Relaxed structures: NiAuIn4

One point defect at a time was put into NiAuIn4: Au vacancy; In-on-Au antisite. The perfect cell has 24 atoms. Its lattice was held, and the atoms relaxed.

NiAuIn4 (P4/mmm), relaxed in optPBE-vdW (VASP):
{"group": "P4/mmm", "cell": {"a": 4.53, "c": 6.661}, "sites": [["Au", "1d", 0.5, 0.5, 0.5], ["In", "4i", 0, 0.5, 0.2308], ["Ni", "1a", 0, 0, 0]]}

NiAuIn4 (P4/mmm), relaxed in r2SCAN+SOC (our DFT code):
{"group": "P4/mmm", "cell": {"a": 4.445, "c": 6.488}, "sites": [["Au", "1d", 0.5, 0.5, 0.5], ["In", "4i", 0, 0.5, 0.2314], ["Ni", "1a", 0, 0, 0]]}

A neutral Au vacancy in NiAuIn4 (P4/mmm), 24-atom cell, relaxed in r2SCAN (our DFT code):
{"group": "I4/mmm", "cell": {"a": 8.9, "c": 13.008}, "sites": [["Au", "2a", 0, 0, 0], ["Au", "4c", 0, 0.5, 0], ["In", "16n", 0, 0.2417, 0.3709], ["In", "16n", 0, 0.2516, 0.1362], ["Ni", "8f", 0.25, 0.25, 0.25]]}

A neutral Au vacancy in NiAuIn4 (P4/mmm), 24-atom cell, relaxed in PBEsol (our DFT code):
{"group": "I4/mmm", "cell": {"a": 8.849, "c": 12.93}, "sites": [["Au", "2a", 0, 0, 0], ["Au", "4c", 0, 0.5, 0], ["In", "16n", 0, 0.2411, 0.3713], ["In", "16n", 0, 0.2517, 0.1361], ["Ni", "8f", 0.25, 0.25, 0.25]]}

A neutral Au vacancy in NiAuIn4 (P4/mmm), 24-atom cell, relaxed in optPBE-vdW (VASP):
{"group": "I4/mmm", "cell": {"a": 9.061, "c": 13.322}, "sites": [["Au", "2a", 0, 0, 0], ["Au", "4c", 0, 0.5, 0], ["In", "16n", 0, 0.2407, 0.3719], ["In", "16n", 0, 0.2519, 0.1368], ["Ni", "8f", 0.25, 0.25, 0.25]]}

A neutral Au vacancy in NiAuIn4 (P4/mmm), 24-atom cell, relaxed in r2SCAN+SOC (our DFT code):
{"group": "I4/mmm", "cell": {"a": 8.891, "c": 12.975}, "sites": [["Au", "2a", 0, 0, 0], ["Au", "4c", 0, 0.5, 0], ["In", "16n", 0, 0.2421, 0.3709], ["In", "16n", 0, 0.2517, 0.1357], ["Ni", "8f", 0.25, 0.25, 0.25]]}

A neutral In-on-Au antisite in NiAuIn4 (P4/mmm), 24-atom cell, relaxed in r2SCAN (our DFT code):
{"group": "I4/mmm", "cell": {"a": 8.9, "c": 13.008}, "sites": [["Au", "2a", 0, 0, 0], ["Au", "4c", 0, 0.5, 0], ["In", "2b", 0, 0, 0.5], ["In", "16n", 0, 0.2483, 0.1327], ["In", "16n", 0, 0.2578, 0.36], ["Ni", "8f", 0.25, 0.25, 0.25]]}

A neutral In-on-Au antisite in NiAuIn4 (P4/mmm), 24-atom cell, relaxed in PBEsol (our DFT code):
{"group": "I4/mmm", "cell": {"a": 8.849, "c": 12.93}, "sites": [["Au", "2a", 0, 0, 0], ["Au", "4c", 0, 0.5, 0], ["In", "2b", 0, 0, 0.5], ["In", "16n", 0, 0.2483, 0.1326], ["In", "16n", 0, 0.2576, 0.3602], ["Ni", "8f", 0.25, 0.25, 0.25]]}

A neutral In-on-Au antisite in NiAuIn4 (P4/mmm), 24-atom cell, relaxed in optPBE-vdW (VASP):
{"group": "I4/mmm", "cell": {"a": 9.061, "c": 13.322}, "sites": [["Au", "2a", 0, 0, 0], ["Au", "4c", 0, 0.5, 0], ["In", "2b", 0, 0, 0.5], ["In", "16n", 0, 0.2482, 0.1327], ["In", "16n", 0, 0.2575, 0.3597], ["Ni", "8f", 0.25, 0.25, 0.25]]}

A neutral In-on-Au antisite in NiAuIn4 (P4/mmm), 24-atom cell, relaxed in r2SCAN+SOC (our DFT code):
{"group": "I4/mmm", "cell": {"a": 8.891, "c": 12.975}, "sites": [["Au", "2a", 0, 0, 0], ["Au", "4c", 0, 0.5, 0], ["In", "2b", 0, 0, 0.5], ["In", "16n", 0, 0.2483, 0.1324], ["In", "16n", 0, 0.258, 0.3603], ["Ni", "8f", 0.25, 0.25, 0.25]]}
